Relaxed structures: Be4NiSi

In Be4NiSi, one Be atom in 16 was replaced by Al, Zn or Ge. All runs used one cell of 24 atoms, in which the atoms and the lattice relaxed.

Be4NiSi (F-43m), relaxed in PBEsol (VASP):
{"group": "F-43m", "cell": {"a": 5.933}, "sites": [["Be", "16e", 0.1245, 0.1245, 0.3755], ["Ni", "4d", 0.25, 0.25, 0.75], ["Si", "4a", 0, 0, 0]]}

Al substituting for Be in Be4NiSi (F-43m), 1 in 16, relaxed in PBEsol (VASP):
{"group": "R3m", "cell": {"a": 8.442, "c": 10.716}, "sites": [["Al", "3a", 0, 0, 0.3747], ["Be", "9b", 0.0013, 0.5006, 0.3764], ["Be", "9b", 0.0834, 0.1668, 0.552], ["Be", "9b", 0.1668, 0.0834, 0.1954], ["Be", "18c", 0.0015, 0.253, 0.8759], ["Ni", "3a", 0, 0, 0.7557], ["Ni", "9b", 0.0091, 0.5046, 0.742], ["Si", "3a", 0, 0, 0.9966], ["Si", "9b", 0.1731, 0.3462, 0.34]]}

Zn substituting for Be in Be4NiSi (F-43m), 1 in 16, relaxed in PBEsol (VASP):
{"group": "R3m", "cell": {"a": 8.488, "c": 10.425}, "sites": [["Be", "9b", 0.0009, 0.5005, 0.3757], ["Be", "9b", 0.0843, 0.1687, 0.5471], ["Be", "9b", 0.169, 0.0845, 0.2013], ["Be", "18c", 0.0014, 0.2507, 0.8754], ["Ni", "3a", 0, 0, 0.751], ["Ni", "9b", 0.0145, 0.5072, 0.751], ["Si", "3a", 0, 0, 0.0005], ["Si", "9b", 0.1718, 0.3436, 0.3318], ["Zn", "3a", 0, 0, 0.3756]]}

Ge substituting for Be in Be4NiSi (F-43m), 1 in 16, relaxed in PBEsol (VASP):
{"group": "R3m", "cell": {"a": 8.636, "c": 10.347}, "sites": [["Be", "9b", 0.0017, 0.5008, 0.3752], ["Be", "9b", 0.0866, 0.1732, 0.546], ["Be", "9b", 0.1723, 0.0861, 0.2009], ["Be", "18c", 0.0018, 0.2497, 0.8758], ["Ge", "3a", 0, 0, 0.3743], ["Ni", "3a", 0, 0, 0.7457], ["Ni", "9b", 0.0171, 0.5086, 0.7561], ["Si", "3a", 0, 0, 0.001], ["Si", "9b", 0.1784, 0.3567, 0.33]]}
